Relaxed structures: InTe

In InTe at 4 GPa, every In atom was replaced by Ga, Ge or Pb. Each began in the structure of InTe, and the atoms and the lattice relaxed at 4 GPa within its symmetry.

GaTe (Fm-3m), at 4 GPa, relaxed in PBEsol (Quantum ESPRESSO):
{"group": "Fm-3m", "cell": {"a": 5.689}, "sites": [["Ga", "4a", 0, 0, 0], ["Te", "4b", 0, 0, 0.5]]}

GeTe (Fm-3m), at 4 GPa, relaxed in PBEsol (Quantum ESPRESSO):
{"group": "Fm-3m", "cell": {"a": 5.785}, "sites": [["Ge", "4a", 0, 0, 0], ["Te", "4b", 0, 0, 0.5]]}

PbTe (Fm-3m), at 4 GPa, relaxed in PBEsol (Quantum ESPRESSO):
{"group": "Fm-3m", "cell": {"a": 6.285}, "sites": [["Pb", "4a", 0, 0, 0], ["Te", "4b", 0, 0, 0.5]]}
